Relaxed structures: YAuO2

Biaxial strain was applied to YAuO2 in the (0001) plane. Positive strain is tensile. The atoms and the rest of the lattice relaxed, so that the only stress is the imposed one.

YAuO2 (P63/mmc), relaxed in PBE (VASP):
{"group": "P6_3/mmc", "cell": {"a": 3.582, "c": 12.114}, "sites": [["Au", "2c", "1/3", "2/3", 0.25], ["O", "4f", "1/3", "2/3", 0.082], ["Y", "2a", 0, 0, 0]]}

YAuO2 (P63/mmc), -1.5% biaxial strain in the (0001) plane, relaxed in PBE (VASP):
{"group": "P6_3/mmc", "cell": {"a": 3.528, "c": 12.236}, "sites": [["Au", "2c", "1/3", "2/3", 0.25], ["O", "4f", "1/3", "2/3", 0.0834], ["Y", "2a", 0, 0, 0]]}

YAuO2 (P63/mmc), +1.5% biaxial strain in the (0001) plane, relaxed in PBE (VASP):
{"group": "P6_3/mmc", "cell": {"a": 3.635, "c": 11.996}, "sites": [["Au", "2c", "1/3", "2/3", 0.25], ["O", "4f", "1/3", "2/3", 0.0806], ["Y", "2a", 0, 0, 0]]}

YAuO2 (P63/mmc), +3% biaxial strain in the (0001) plane, relaxed in PBE (VASP):
{"group": "P6_3/mmc", "cell": {"a": 3.689, "c": 11.88}, "sites": [["Au", "2c", "1/3", "2/3", 0.25], ["O", "4f", "1/3", "2/3", 0.0792], ["Y", "2a", 0, 0, 0]]}

YAuO2 (P63/mmc), +3% biaxial strain in the (0001) plane, other dimensions held, relaxed in PBE (VASP):
{"group": "P6_3/mmc", "cell": {"a": 3.689, "c": 12.114}, "sites": [["Au", "2c", "1/3", "2/3", 0.25], ["O", "4f", "1/3", "2/3", 0.0806], ["Y", "2a", 0, 0, 0]]}
